Relaxed structures: Mo5S6Se4

One point defect at a time was put into Mo5S6Se4: S-on-Mo antisite (next to 5 S and 1 Se); S interstitial. The perfect cell has 30 atoms. Its lattice was held, and the atoms relaxed.

Mo5S6Se4 (Cm), relaxed in r2SCAN+rVV10:
{"group": "Cm", "cell": {"a": 12.884, "b": 3.228, "c": 14.481, "beta": 107.55}, "sites": [["Mo", "2a", 0.0995, 0.5, 0.2004], ["Mo", "2a", 0.2007, 0, 0.3961], ["Mo", "2a", 0.3007, 0.5, 0.5963], ["Mo", "2a", 0.3991, 0, 0.803], ["Mo", "2a", 0.4984, 0.5, 0.0044], ["S", "2a", 0.0549, 0.5, 0.3496], ["S", "2a", 0.0759, 0.5, 0.9213], ["S", "2a", 0.1566, 0, 0.5457], ["S", "2a", 0.1786, 0, 0.1174], ["S", "2a", 0.2796, 0.5, 0.313], ["S", "2a", 0.4538, 0.5, 0.1539], ["Se", "2a", 0.2428, 0.5, 0.7485], ["Se", "2a", 0.3404, 0, 0.955], ["Se", "2a", 0.3922, 0, 0.5115], ["Se", "2a", 0.489, 0.5, 0.7179]]}

A neutral S-on-Mo antisite (next to 5 S and 1 Se) in Mo5S6Se4 (Cm), 30-atom cell, relaxed in r2SCAN+D3(BJ):
30
Lattice="0 -6.4473 0 6.3939 -1.6118 0.0457 1.9857 1.6118 13.8028" pbc="T T T"
Mo 6.35 -4.835 0.116
Mo 6.349 -1.613 0.116
S 1.772 -6.448 1.634
S 1.777 -3.223 1.613
S 5.077 -4.834 2.133
S 5.086 -1.614 2.15
Mo 6.759 -6.406 2.783
Mo 6.76 -3.266 2.784
S 2.191 -4.774 4.321
S 2.192 -1.676 4.32
S 5.496 -3.3 4.848
S 7.057 -1.608 4.763
S 5.5 -6.375 4.854
Mo 0.806 -3.223 5.503
Se 2.769 -3.223 7.097
Se 2.811 0.003 7.187
S 6.019 -4.832 7.607
S 6.076 -1.616 7.648
Mo 1.249 -4.853 8.306
Mo 1.258 -1.593 8.309
Se 3.131 -4.825 9.981
Se 3.139 -1.622 9.984
Se 6.208 -3.23 10.422
Se 6.206 0.007 10.422
Mo 7.979 -4.834 11.19
Mo 7.98 -1.613 11.167
S 3.329 -3.227 12.764
S 3.325 0.004 12.753
Se 6.52 -4.838 13.237
Se 6.523 -1.61 13.223

A neutral S-on-Mo antisite (next to 5 S and 1 Se) in Mo5S6Se4 (Cm), 30-atom cell, relaxed in rVV10:
30
Lattice="0 -6.5486 0 6.433 -1.6371 0.061 2.0292 1.6371 14.0163" pbc="T T T"
Mo 6.388 -4.911 0.133
Mo 6.388 -1.638 0.137
S 1.804 -3.274 1.636
S 1.798 -6.55 1.663
S 5.098 -4.91 2.179
S 5.11 -1.639 2.202
Mo 6.806 -6.501 2.842
Mo 6.807 -3.323 2.843
S 2.234 -4.838 4.383
S 2.235 -1.713 4.382
S 7.106 -1.632 4.837
S 5.523 -6.464 4.943
S 5.519 -3.362 4.936
Mo 0.824 -3.273 5.592
Se 2.828 -3.274 7.206
Se 2.87 0.003 7.293
S 6.063 -4.908 7.741
S 6.119 -1.642 7.786
Mo 1.276 -4.931 8.432
Mo 1.286 -1.617 8.436
Se 3.194 -4.9 10.133
Se 3.202 -1.647 10.135
Se 6.252 -3.282 10.6
Se 6.249 0.007 10.6
Mo 8.055 -4.91 11.381
Mo 8.055 -1.638 11.357
S 3.389 -3.279 12.964
S 3.385 0.004 12.951
Se 6.569 -1.635 13.446
Se 6.566 -4.915 13.461

A neutral S-on-Mo antisite (next to 5 S and 1 Se) in Mo5S6Se4 (Cm), 30-atom cell, relaxed in r2SCAN+rVV10:
30
Lattice="0 -6.4553 0 6.4417 -1.6138 0.0403 1.9886 1.6138 13.8192" pbc="T T T"
Mo 6.396 -4.841 0.11
Mo 6.396 -1.615 0.111
S 1.773 -6.456 1.635
S 1.778 -3.227 1.614
S 5.124 -4.841 2.13
S 5.132 -1.616 2.148
Mo 6.807 -6.413 2.781
Mo 6.808 -3.27 2.782
S 2.195 -4.778 4.325
S 2.196 -1.68 4.324
S 5.544 -3.305 4.849
S 7.106 -1.61 4.763
S 5.547 -6.381 4.854
Mo 0.809 -3.227 5.51
Se 2.773 -3.227 7.106
Se 2.818 0.003 7.197
S 6.069 -4.838 7.611
S 6.126 -1.618 7.652
Mo 1.252 -4.86 8.317
Mo 1.261 -1.594 8.32
Se 3.136 -4.83 9.995
Se 3.143 -1.624 9.998
Se 6.255 -3.234 10.427
Se 6.253 0.007 10.427
Mo 8.028 -4.84 11.198
Mo 8.029 -1.615 11.174
S 3.332 -3.232 12.779
S 3.328 0.004 12.767
Se 6.567 -4.844 13.247
Se 6.57 -1.612 13.232

A neutral S interstitial in Mo5S6Se4 (Cm), 30-atom cell, relaxed in r2SCAN+D3(BJ):
31
Lattice="0 -6.4473 0 6.3939 -1.6118 0.0457 1.9857 1.6118 13.8028" pbc="T T T"
Mo 6.279 -4.834 0.064
S 4.122 -1.537 1.206
S 1.471 -6.431 1.6
S 1.67 -3.263 1.633
S 5.032 -4.842 2.144
Mo 6.697 -6.407 2.909
Mo 6.709 -3.281 2.889
S 4.938 -1.63 2.995
S 2.247 -4.844 4.267
S 2.205 -1.613 4.282
S 5.617 -6.386 5.024
S 5.62 -3.297 5.012
Mo 0.946 -3.233 5.507
Mo 0.901 0.001 5.467
Se 2.948 -3.227 7.029
Se 2.914 0.002 6.994
S 6.143 -4.84 7.598
S 6.133 -1.609 7.576
Mo 1.391 -4.837 8.191
Mo 1.389 -1.61 8.18
Se 3.272 -4.839 9.879
Se 3.28 -1.604 9.854
Se 6.315 -3.217 10.24
Se 6.334 -6.448 10.269
Mo 1.696 -3.194 10.958
Mo 1.695 -0.024 10.971
S 3.309 -3.204 12.724
S 3.31 -0.005 12.736
Se 6.509 -4.749 12.93
Se 6.512 -1.671 12.954
Mo 8.2 0.018 13.705

A neutral S interstitial in Mo5S6Se4 (Cm), 30-atom cell, relaxed in rVV10:
31
Lattice="0 -6.5486 0 6.433 -1.6371 0.061 2.0292 1.6371 14.0163" pbc="T T T"
Mo 6.319 -4.909 0.081
S 4.139 -1.555 1.239
S 1.487 -6.532 1.626
S 1.695 -3.317 1.661
S 5.053 -4.921 2.193
Mo 6.743 -6.506 2.972
Mo 6.753 -3.337 2.951
S 4.962 -1.656 3.059
S 2.284 -4.921 4.334
S 2.234 -1.639 4.352
S 5.65 -6.484 5.119
S 5.652 -3.354 5.108
Mo 0.965 -3.286 5.595
Mo 0.917 0.001 5.552
Se 3.007 -3.278 7.134
Se 2.971 0.002 7.098
S 6.188 -4.917 7.732
S 6.177 -1.634 7.708
Mo 1.419 -4.914 8.317
Mo 1.418 -1.636 8.304
Se 3.338 -4.915 10.027
Se 3.346 -1.629 10
Se 6.379 -6.549 10.446
Se 6.359 -3.268 10.413
Mo 1.736 -3.244 11.125
Mo 1.734 -0.024 11.139
S 3.372 -3.253 12.919
S 3.371 -0.005 12.931
Se 6.557 -4.818 13.142
Se 6.561 -1.7 13.169
Mo 8.282 0.02 13.926

A neutral S interstitial in Mo5S6Se4 (Cm), 30-atom cell, relaxed in r2SCAN+rVV10:
31
Lattice="0 -6.4553 0 6.4417 -1.6138 0.0403 1.9886 1.6138 13.8192" pbc="T T T"
Mo 6.319 -4.84 0.059
S 4.154 -1.542 1.208
S 1.468 -6.44 1.6
S 1.667 -3.265 1.632
S 5.074 -4.848 2.144
Mo 6.744 -6.415 2.907
Mo 6.754 -3.284 2.887
S 4.978 -1.63 2.998
S 2.253 -4.85 4.267
S 2.213 -1.615 4.28
S 5.67 -6.394 5.028
S 5.671 -3.301 5.016
Mo 0.955 -3.236 5.512
Mo 0.909 0 5.472
Se 2.959 -3.231 7.036
Se 2.925 0.002 7
S 6.198 -4.846 7.6
S 6.188 -1.611 7.579
Mo 1.399 -4.843 8.2
Mo 1.398 -1.612 8.189
Se 3.278 -4.845 9.895
Se 3.286 -1.607 9.87
Se 6.364 -3.222 10.243
Se 6.383 -6.456 10.271
Mo 1.697 -3.199 10.972
Mo 1.696 -0.023 10.984
S 3.306 -3.209 12.744
S 3.308 -0.004 12.755
Se 6.551 -4.756 12.938
Se 6.554 -1.674 12.961
Mo 8.241 0.017 13.719
